Relaxed structures: Nb2Cr3Al

One point defect at a time was put into Nb2Cr3Al: Nb-on-Al antisite; Nb-on-Cr antisite. The perfect cell has 24 atoms. Its lattice was held, and the atoms relaxed.

A neutral Nb-on-Al antisite in Nb2Cr3Al (R-3m), 24-atom cell, relaxed in r2SCAN:
{"group": "R-3m", "cell": {"a": 9.633, "c": 12.646}, "sites": [["Al", "9e", 0, 0.5, 0], ["Cr", "18g", 0, 0.2504, 0.5], ["Cr", "18h", 0.0847, 0.1694, 0.1677], ["Nb", "3a", 0, 0, 0], ["Nb", "6c", 0, 0, 0.3795], ["Nb", "18h", 0.0038, 0.5019, 0.3775]]}

A neutral Nb-on-Al antisite in Nb2Cr3Al (R-3m), 24-atom cell, relaxed in PBEsol:
{"group": "R-3m", "cell": {"a": 9.578, "c": 12.552}, "sites": [["Al", "9e", 0, 0.5, 0], ["Cr", "18g", 0, 0.2503, 0.5], ["Cr", "18h", 0.0848, 0.1695, 0.1675], ["Nb", "3a", 0, 0, 0], ["Nb", "6c", 0, 0, 0.379], ["Nb", "18h", 0.004, 0.502, 0.3776]]}

A neutral Nb-on-Cr antisite in Nb2Cr3Al (R-3m), 24-atom cell, relaxed in r2SCAN:
{"group": "C2/m", "cell": {"a": 10.1, "b": 9.633, "c": 6.978, "beta": 93.75}, "sites": [["Al", "4h", 0, 0.2508, 0.5], ["Al", "4i", 0.2435, 0, 0.9987], ["Cr", "2a", 0, 0, 0], ["Cr", "4f", 0.25, 0.25, 0.5], ["Cr", "8j", 0.1239, 0.1241, 0.2511], ["Cr", "8j", 0.1315, 0.3714, 0.2559], ["Nb", "2b", 0, 0.5, 0], ["Nb", "4i", 0.1253, 0, 0.622], ["Nb", "4i", 0.1297, 0.5, 0.6193], ["Nb", "8j", 0.1234, 0.2474, 0.8752]]}

A neutral Nb-on-Cr antisite in Nb2Cr3Al (R-3m), 24-atom cell, relaxed in PBEsol:
{"group": "C2/m", "cell": {"a": 10.03, "b": 9.578, "c": 6.934, "beta": 93.65}, "sites": [["Al", "4h", 0, 0.2508, 0.5], ["Al", "4i", 0.2435, 0, 0.9982], ["Cr", "2a", 0, 0, 0], ["Cr", "4f", 0.25, 0.25, 0.5], ["Cr", "8j", 0.124, 0.124, 0.251], ["Cr", "8j", 0.1314, 0.3715, 0.2558], ["Nb", "2b", 0, 0.5, 0], ["Nb", "4i", 0.1252, 0, 0.622], ["Nb", "4i", 0.1297, 0.5, 0.6193], ["Nb", "8j", 0.1235, 0.2476, 0.8752]]}
